Relaxed structures: WMo3Se8

One point defect at a time was put into WMo3Se8: Se vacancy (site 4 of 4); W-on-Mo antisite (site 1 of 2). The perfect cell has 48 atoms. Its lattice was held, and the atoms relaxed.

A neutral Se vacancy (site 4 of 4) in WMo3Se8 (P-6m2), 48-atom cell, relaxed in r2SCAN+D3(BJ):
{"group": "P3m1", "cell": {"a": 6.6, "c": 26.059}, "sites": [["Mo", "1a", 0, 0, 0.2503], ["Mo", "1a", 0, 0, 0.7492], ["Mo", "1b", "1/3", "2/3", 0.5008], ["Mo", "3d", 0.3247, 0.1624, 0.5006], ["Mo", "3d", 0.5, 0, 0.2504], ["Mo", "3d", 0.5, 0.0001, 0.749], ["Se", "1a", 0, 0, 0.0635], ["Se", "1a", 0, 0, 0.4369], ["Se", "1a", 0, 0, 0.9359], ["Se", "1b", "1/3", "2/3", 0.1868], ["Se", "1b", "1/3", "2/3", 0.3139], ["Se", "1b", "1/3", "2/3", 0.6855], ["Se", "1b", "1/3", "2/3", 0.8125], ["Se", "3d", 0, 0.5, 0.9359], ["Se", "3d", 0.0015, 0.5008, 0.5641], ["Se", "3d", 0.3326, 0.1663, 0.6855], ["Se", "3d", 0.3333, 0.1667, 0.3139], ["Se", "3d", 0.3333, 0.1667, 0.1868], ["Se", "3d", 0.3336, 0.1668, 0.8126], ["Se", "3d", 0.5, 0, 0.0635], ["Se", "3d", 0.5029, 0.0058, 0.4378], ["W", "1b", "1/3", "2/3", 0.9997], ["W", "3d", "1/3", "1/6", 0.9997]]}

A neutral Se vacancy (site 4 of 4) in WMo3Se8 (P-6m2), 48-atom cell, relaxed in PBE+D3(BJ):
{"group": "P3m1", "cell": {"a": 6.555, "c": 25.493}, "sites": [["Mo", "1a", 0, 0, 0.2503], ["Mo", "1a", 0, 0, 0.7495], ["Mo", "1b", "1/3", "2/3", 0.5007], ["Mo", "3d", 0.3237, 0.1618, 0.5005], ["Mo", "3d", 0.5, 0, 0.2503], ["Mo", "3d", 0.5001, 0.0001, 0.7492], ["Se", "1a", 0, 0, 0.0659], ["Se", "1a", 0, 0, 0.4343], ["Se", "1a", 0, 0, 0.9337], ["Se", "1b", "1/3", "2/3", 0.1847], ["Se", "1b", "1/3", "2/3", 0.316], ["Se", "1b", "1/3", "2/3", 0.6836], ["Se", "1b", "1/3", "2/3", 0.8148], ["Se", "3d", 0, 0.5, 0.9337], ["Se", "3d", 0.0012, 0.5006, 0.566], ["Se", "3d", 0.3324, 0.1662, 0.6836], ["Se", "3d", 0.3333, 0.1667, 0.316], ["Se", "3d", 0.3333, 0.1667, 0.1846], ["Se", "3d", 0.3337, 0.1668, 0.815], ["Se", "3d", 0.5, 0, 0.0659], ["Se", "3d", 0.503, 0.006, 0.4357], ["W", "1b", "1/3", "2/3", 0.9998], ["W", "3d", 0.3333, "1/6", 0.9998]]}

A neutral Se vacancy (site 4 of 4) in WMo3Se8 (P-6m2), 48-atom cell, relaxed in r2SCAN+D3(BJ)-ATM:
{"group": "P3m1", "cell": {"a": 6.611, "c": 26.347}, "sites": [["Mo", "1a", 0, 0, 0.2504], ["Mo", "1a", 0, 0, 0.7492], ["Mo", "1b", "1/3", "2/3", 0.5008], ["Mo", "3d", 0.325, 0.1625, 0.5005], ["Mo", "3d", 0.5, 0, 0.2504], ["Mo", "3d", 0.5, 0, 0.749], ["Se", "1a", 0, 0, 0.0628], ["Se", "1a", 0, 0, 0.4376], ["Se", "1a", 0, 0, 0.9366], ["Se", "1b", "1/3", "2/3", 0.1875], ["Se", "1b", "1/3", "2/3", 0.3133], ["Se", "1b", "1/3", "2/3", 0.6861], ["Se", "1b", "1/3", "2/3", 0.8118], ["Se", "3d", 0, 0.5, 0.9366], ["Se", "3d", 0.0014, 0.5007, 0.5633], ["Se", "3d", 0.3327, 0.1664, 0.6862], ["Se", "3d", 0.3333, 0.1667, 0.3132], ["Se", "3d", 0.3333, 0.1667, 0.1875], ["Se", "3d", 0.3336, 0.1668, 0.8119], ["Se", "3d", 0.5, 0, 0.0628], ["Se", "3d", 0.5029, 0.0057, 0.4384], ["W", "1b", "1/3", "2/3", 0.9997], ["W", "3d", "1/3", "1/6", 0.9997]]}

A neutral W-on-Mo antisite (site 1 of 2) in WMo3Se8 (P-6m2), 48-atom cell, relaxed in r2SCAN+D3(BJ):
{"group": "P3m1", "cell": {"a": 6.6, "c": 26.059}, "sites": [["Mo", "1a", 0, 0, 0.7497], ["Mo", "1b", "1/3", "2/3", 0.5001], ["Mo", "3d", 0, 0.5, 0.7497], ["Mo", "3d", 0.001, 0.5005, 0.2503], ["Mo", "3d", 0.3333, 0.1667, 0.5001], ["Se", "1a", 0, 0, 0.0638], ["Se", "1a", 0, 0, 0.4365], ["Se", "1a", 0, 0, 0.5636], ["Se", "1a", 0, 0, 0.9361], ["Se", "1b", "1/3", "2/3", 0.1866], ["Se", "1b", "1/3", "2/3", 0.314], ["Se", "1b", "1/3", "2/3", 0.6861], ["Se", "1b", "1/3", "2/3", 0.8132], ["Se", "3d", 0, 0.5, 0.0637], ["Se", "3d", 0, 0.5, 0.4365], ["Se", "3d", 0.3332, 0.1666, 0.1867], ["Se", "3d", 0.3332, 0.1666, 0.3139], ["Se", "3d", "1/3", "1/6", 0.6862], ["Se", "3d", "1/3", "1/6", 0.8132], ["Se", "3d", 0.5, 0, 0.9361], ["Se", "3d", 0.5, 0, 0.5636], ["W", "1a", 0, 0, 0.2503], ["W", "1b", "1/3", "2/3", 0.9999], ["W", "3d", 0.3333, "1/6", 0.9999]]}

A neutral W-on-Mo antisite (site 1 of 2) in WMo3Se8 (P-6m2), 48-atom cell, relaxed in PBE+D3(BJ):
{"group": "P3m1", "cell": {"a": 6.555, "c": 25.493}, "sites": [["Mo", "1a", 0, 0, 0.7497], ["Mo", "1b", "1/3", "2/3", 0.5001], ["Mo", "3d", 0, 0.5, 0.7497], ["Mo", "3d", 0.0009, 0.5004, 0.2503], ["Mo", "3d", 0.3333, 0.1667, 0.5001], ["Se", "1a", 0, 0, 0.066], ["Se", "1a", 0, 0, 0.4344], ["Se", "1a", 0, 0, 0.5657], ["Se", "1a", 0, 0, 0.9338], ["Se", "1b", "1/3", "2/3", 0.1845], ["Se", "1b", "1/3", "2/3", 0.3161], ["Se", "1b", "1/3", "2/3", 0.684], ["Se", "1b", "1/3", "2/3", 0.8153], ["Se", "3d", 0, 0.5, 0.066], ["Se", "3d", 0.0001, 0.5, 0.4344], ["Se", "3d", 0.3333, 0.1667, 0.684], ["Se", "3d", 0.3333, 0.1667, 0.8153], ["Se", "3d", 0.3336, 0.1668, 0.1846], ["Se", "3d", 0.3336, 0.1668, 0.3161], ["Se", "3d", 0.5, 0, 0.9338], ["Se", "3d", 0.5, 0, 0.5657], ["W", "1a", 0, 0, 0.2503], ["W", "1b", "1/3", "2/3", 0.9999], ["W", "3d", 0.3333, 0.1667, 0.9999]]}

A neutral W-on-Mo antisite (site 1 of 2) in WMo3Se8 (P-6m2), 48-atom cell, relaxed in r2SCAN+D3(BJ)-ATM:
{"group": "P3m1", "cell": {"a": 6.611, "c": 26.347}, "sites": [["Mo", "1a", 0, 0, 0.7497], ["Mo", "1b", "1/3", "2/3", 0.5001], ["Mo", "3d", 0, 0.5, 0.7497], ["Mo", "3d", 0.001, 0.5005, 0.2503], ["Mo", "3d", 0.3333, 0.1667, 0.5001], ["Se", "1a", 0, 0, 0.063], ["Se", "1a", 0, 0, 0.4372], ["Se", "1a", 0, 0, 0.5629], ["Se", "1a", 0, 0, 0.9368], ["Se", "1b", "1/3", "2/3", 0.1873], ["Se", "1b", "1/3", "2/3", 0.3133], ["Se", "1b", "1/3", "2/3", 0.6868], ["Se", "1b", "1/3", "2/3", 0.8125], ["Se", "3d", 0, 0.5, 0.063], ["Se", "3d", 0, 0.5, 0.4372], ["Se", "3d", 0.3331, 0.1666, 0.3132], ["Se", "3d", 0.3331, 0.1666, 0.1874], ["Se", "3d", "1/3", "1/6", 0.6868], ["Se", "3d", "1/3", "1/6", 0.8125], ["Se", "3d", 0.5, 0, 0.9368], ["Se", "3d", 0.5, 0, 0.5629], ["W", "1a", 0, 0, 0.2503], ["W", "1b", "1/3", "2/3", 0.9999], ["W", "3d", 0.3333, 0.1667, 0.9999]]}
